In2Ga2BAs5 (I-4m2)

The starting structure is that of GaAs (F-43m), with 2/5 of the Ga replaced by In and 1/5 of the Ga replaced by B in one ordered arrangement.

We optimised the atoms and lattice with plane-wave r2SCAN in VASP, keeping the symmetry. We then ran the hybrid HSE06 (VASP) on the result. For comparison we relaxed it with PBEsol (VASP).

Computing times, on virtual CPUs of a shared Intel Xeon server
Method | k-points | One run
r2SCAN (VASP) | 6×6×6 | 3.9 min on 2 CPUs
PBEsol (VASP) | 6×6×6 | 3.1 min on 1 CPU
SCAN (VASP) | 6×6×6 | 4.5 min on 6 CPUs
PBE0 (VASP) | 3×3×3 | 2.7 min on 8 CPUs
HSE06 (VASP) | 3×3×3 | 2.4 min on 8 CPUs
One run is the wall time to compute the 10-atom cell from scratch, at fixed geometry with those k-points, plus any analysis of its bands, orbitals and charges, which differs between methods.

The hardness isn't simulated, but is estimated as 0.151 times the shear modulus, by Teter's empirical rule. In tests on known covalent crystals, that was typically within 20% of the measured hardness, and at times 50% off. It leaves out the hardening of real samples by alloying, dopants and other defects.

Tetragonal, I-4m2 (No. 119), with a = 3.972 Å, c = 29.079 Å
B 2a (0, 0, 0)
Ga 4e (0, 0, 0.2008)
As 2d (1/2, 0, 1/4), 4f (0, 1/2, 0.1523), 4f (1/2, 0, 0.0375)
In 4e (0, 0, 0.4049)

In has 4 As at 2.59 to 2.60 Å; Ga has 4 As at 2.44 to 2.45 Å; B has 4 As at 2.26 Å.

At 0 K, PBEsol finds no imaginary vibration at the zone centre.

Property | r2SCAN | HSE06 | PBEsol
Band gap (eV) | 0.17 | 0.66 | 0.00
Formation energy (eV/atom) | −0.178 | n/a | −0.038
Volume per atom (Å³) | 22.94 | n/a | 22.73
Bulk modulus (GPa) | 72 | n/a | 70
Vickers hardness estimate (GPa) | 6.2 | n/a | 5.3
Shear modulus (GPa) | 41 | n/a | 35

The r2SCAN gap is so narrow that the bands may be crossed or inverted. PBE0 typically makes a semiconductor's gap 0.5 eV too wide. The hybrid PBE0 in the program VASP disagrees on the band gap, giving 1.26 eV.